Relaxed structures: Mg8SiGe3

In Mg8SiGe3, one Mg atom in 16 was replaced by Ca, In or Bi. All runs used one cell of 24 atoms, in which the atoms and the lattice relaxed.

Ca substituting for Mg in Mg8SiGe3 (Pm-3m), 1 in 16, relaxed in PBE (VASP):
{"group": "R3m", "cell": {"a": 9.126, "c": 22.356}, "sites": [["Ca", "3a", 0, 0, 0.8752], ["Ge", "9b", 0.1669, 0.3338, 0.3333], ["Ge", "9b", 0.1701, 0.3402, 0.8324], ["Mg", "3a", 0, 0, 0.1247], ["Mg", "3a", 0, 0, 0.3753], ["Mg", "3a", 0, 0, 0.6246], ["Mg", "9b", 0.0003, 0.5001, 0.8746], ["Mg", "9b", 0.0051, 0.5026, 0.1241], ["Mg", "9b", 0.1677, 0.3355, 0.7085], ["Mg", "9b", 0.1683, 0.3365, 0.9596], ["Si", "3a", 0, 0, 0.0028], ["Si", "3a", 0, 0, 0.5]]}

Ca substituting for Mg in Mg8SiGe3 (Pm-3m), 1 in 16, relaxed in r2SCAN+D3(BJ) (VASP):
{"group": "R3m", "cell": {"a": 9.002, "c": 22.051}, "sites": [["Ca", "3a", 0, 0, 0.375], ["Ge", "9b", 0.1668, 0.3337, 0.8333], ["Ge", "9b", 0.1705, 0.3411, 0.3323], ["Mg", "3a", 0, 0, 0.1249], ["Mg", "3a", 0, 0, 0.6248], ["Mg", "3a", 0, 0, 0.8752], ["Mg", "9b", 0.0009, 0.5004, 0.3746], ["Mg", "9b", 0.0048, 0.5024, 0.624], ["Mg", "9b", 0.1675, 0.3349, 0.2086], ["Mg", "9b", 0.1684, 0.3369, 0.4595], ["Si", "3a", 0, 0, 0.0002], ["Si", "3a", 0, 0, 0.503]]}

In substituting for Mg in Mg8SiGe3 (Pm-3m), 1 in 16, relaxed in PBE (VASP):
{"group": "R3m", "cell": {"a": 9.085, "c": 22.225}, "sites": [["Ge", "9b", 0.0003, 0.5001, 0.9999], ["Ge", "9b", 0.0055, 0.5027, 0.5006], ["In", "3a", 0, 0, 0.1244], ["Mg", "3a", 0, 0, 0.3752], ["Mg", "3a", 0, 0, 0.6245], ["Mg", "3a", 0, 0, 0.8758], ["Mg", "9b", 0.0001, 0.5001, 0.6256], ["Mg", "9b", 0.0015, 0.5007, 0.3744], ["Mg", "9b", 0.0023, 0.5011, 0.1248], ["Mg", "9b", 0.1679, 0.3358, 0.2086], ["Si", "3a", 0, 0, 0.4998], ["Si", "3a", 0, 0, 0.9989]]}

In substituting for Mg in Mg8SiGe3 (Pm-3m), 1 in 16, relaxed in r2SCAN+D3(BJ) (VASP):
{"group": "R3m", "cell": {"a": 8.953, "c": 21.9}, "sites": [["Ge", "9b", 0.1668, 0.3335, 0.3334], ["Ge", "9b", 0.1691, 0.3381, 0.8328], ["In", "3a", 0, 0, 0.8757], ["Mg", "3a", 0, 0, 0.1245], ["Mg", "3a", 0, 0, 0.3753], ["Mg", "3a", 0, 0, 0.6249], ["Mg", "9b", 0.0003, 0.5002, 0.3745], ["Mg", "9b", 0.0018, 0.5009, 0.1247], ["Mg", "9b", 0.1675, 0.335, 0.9589], ["Mg", "9b", 0.1676, 0.3351, 0.2086], ["Si", "3a", 0, 0, 0.001], ["Si", "3a", 0, 0, 0.5001]]}

Bi substituting for Mg in Mg8SiGe3 (Pm-3m), 1 in 16, relaxed in PBE (VASP):
{"group": "R3m", "cell": {"a": 9.113, "c": 22.536}, "sites": [["Bi", "3a", 0, 0, 0.8786], ["Ge", "9b", 0.1668, 0.3337, 0.3334], ["Ge", "9b", 0.1731, 0.3463, 0.8313], ["Mg", "3a", 0, 0, 0.1229], ["Mg", "3a", 0, 0, 0.3761], ["Mg", "3a", 0, 0, 0.6242], ["Mg", "9b", 0, 0.5, 0.3744], ["Mg", "9b", 0.0043, 0.5022, 0.1241], ["Mg", "9b", 0.1681, 0.3362, 0.2087], ["Mg", "9b", 0.1687, 0.3374, 0.9593], ["Si", "3a", 0, 0, 0.0045], ["Si", "3a", 0, 0, 0.5001]]}

Bi substituting for Mg in Mg8SiGe3 (Pm-3m), 1 in 16, relaxed in r2SCAN+D3(BJ) (VASP):
{"group": "R3m", "cell": {"a": 8.989, "c": 22.191}, "sites": [["Bi", "3a", 0, 0, 0.8795], ["Ge", "9b", 0.1668, 0.3336, 0.3332], ["Ge", "9b", 0.173, 0.346, 0.8311], ["Mg", "3a", 0, 0, 0.1235], ["Mg", "3a", 0, 0, 0.376], ["Mg", "3a", 0, 0, 0.6242], ["Mg", "9b", 0.0005, 0.5003, 0.3745], ["Mg", "9b", 0.0032, 0.5016, 0.1241], ["Mg", "9b", 0.1676, 0.3352, 0.2085], ["Mg", "9b", 0.1689, 0.3378, 0.9592], ["Si", "3a", 0, 0, 0.0049], ["Si", "3a", 0, 0, 0.5001]]}
